CaMgLa4Se5S (Pm)

This crystal was derived from CaLa2S3 (P-3m1) by making a 1 + 1 superlattice of Ca and Mg (10-10) planes ({211} on the underlying cubic axes), then replacing 83.3% of the S by Se in an ordered pattern.

r2SCAN: meta-GGA DFT (VASP), gave the structure
PBEsol: plane-wave DFT (VASP), relaxed for itself
PET-OMat-S: machine-learned potential, relaxed for itself

Computing times, on virtual CPUs of a shared Intel Xeon server
Method | k-points | One run
r2SCAN (VASP) | 7×4×3 | 2.1 min on 12 CPUs
PBEsol (VASP) | 7×4×3 | 2.7 min on 4 CPUs
MS-PBEl (VASP) | 7×4×3 | 2.5 min on 8 CPUs
PET-OMat-S | n/a | under 1 s on 1 CPU
One run is the wall time to compute the 12-atom cell from scratch, at fixed geometry with those k-points, plus any analysis of its bands, orbitals and charges, which differs between methods.

The formation energy's elemental references include the S8 molecule. The density of states is a broadened average over interpolated bands, and can be 20% or more from the value at the Fermi level itself.

The crystal is monoclinic (Pm). Its primitive cell in POSCAR format:
CaMgLa4Se5S
1.0
-4.1839 0 0
0 -0.0134 -7.2539
0 -10.4395 -0.0192
Se S Mg Ca La
5 1 1 1 4
Direct
0 0.9988 0.4993
0.5 0.5018 0.4961
0.5 0.8444 0.8551
0 0.3187 0.8501
0 0.6795 0.1505
0.5 0.1566 0.1488
0 0.0059 0.0057
0.5 0.4928 0.003
0.5 0.8392 0.3324
0 0.3287 0.3297
0 0.6665 0.6667
0.5 0.1671 0.6625

Property | Method and value
Formation energy (eV/atom) | r2SCAN gives −2.103, PBEsol gives −1.875, PET-OMat-S gives −1.843
Volume per atom (Å³) | r2SCAN gives 26.40, PBEsol gives 25.43, PET-OMat-S gives 26.50
Bulk modulus (GPa) | PET-OMat-S gives 60
Density of states within 0.4 eV of E_F (states/eV per atom) | r2SCAN gives 0.38, PBEsol gives 0.40

It has no band gap in r2SCAN, and the states at the Fermi level are mainly La d and La f.

At 0 K, PET-OMat-S finds no imaginary vibration in a supercell of 24 atoms. Its r2SCAN energy of mixing from CaMgLa4S6 and CaMgLa4Se6 in the P2/m structure is +15 meV/atom.